Crystal record: Fe6Ga3AlV2 (Immm)

Fe6Ga3AlV2 was built from Fe2GaAl (Fm-3m) by replacing 66.7% of the Al by V in an ordered pattern.

PBEsol: plane-wave DFT, gave the structure
MACE-MPA-0: machine-learned potential, relaxed for itself

Computing times, on virtual CPUs of a shared AMD EPYC server
Method | k-points | One run
PBEsol | 8×8×8 | 2.2 min on 2 CPUs
r2SCAN | 8×8×8 | 1.7 min on 2 CPUs
MACE-MPA-0 | n/a | under 1 s on 1 CPU
PBEsol+DMFT (w2dynamics) | 10×10×10 | not given
One run is the wall time to compute the 12-atom cell from scratch, at fixed geometry with those k-points, plus any analysis of its bands, orbitals and charges, which differs between methods. DMFT's k-points and times are for primitive cells, which can have fewer atoms, and one run covers its bands and all the iterations of its loop.

The density of states is a broadened average over interpolated bands, and can be 20% or more from the value at the Fermi level itself. The spins were started parallel, and another order may lie lower.

{"space_group": "Immm (No. 71)", "abc_angstrom": [4.004, 5.657, 12.004], "angles": [90, 90, 90], "sites": [["V", "4j", 0, 0.5, 0.1657], ["Al", "2b", 0.5, 0, 0], ["Fe", "8l", 0, 0.2487, 0.3323], ["Fe", "4g", 0, 0.2532, 0], ["Ga", "4i", 0, 0, 0.1676], ["Ga", "2c", 0, 0, 0.5]]}

At 0 K, PBEsol finds no imaginary vibration at the zone centre. Its PBEsol energy of mixing from Fe2GaAl and Fe2GaV in the Fm-3m structure is +5 meV/atom.

Formation energy (eV/atom): PBEsol gives −0.325, MACE-MPA-0 gives −0.248
Spin moment per atom (μB): PBEsol gives 0.10
Volume per atom (Å³): PBEsol gives 11.33, MACE-MPA-0 gives 12.02
Bulk modulus (GPa): PBEsol gives 229, MACE-MPA-0 gives 181
Density of states within 0.4 eV of E_F (states/eV per atom): PBEsol gives 0.89
Shear modulus (GPa): PBEsol gives 118, MACE-MPA-0 gives 94

It has no band gap in PBEsol, and the states at the Fermi level are mainly Fe d. The hybrid HSE06 in a DFT program has no result, as its electronic state failed the program's own checks. Dynamical mean-field theory (PBEsol+DMFT in w2dynamics; U = 6.6 eV and J = 0.82 eV on Fe d; U = 4.9 eV and J = 0.64 eV on V d) describes the paramagnet at 600 K. Such results depend on U and J. The paramagnet is a Fermi liquid. It has a mass enhancement of 1.5 and no large unscreened d moment.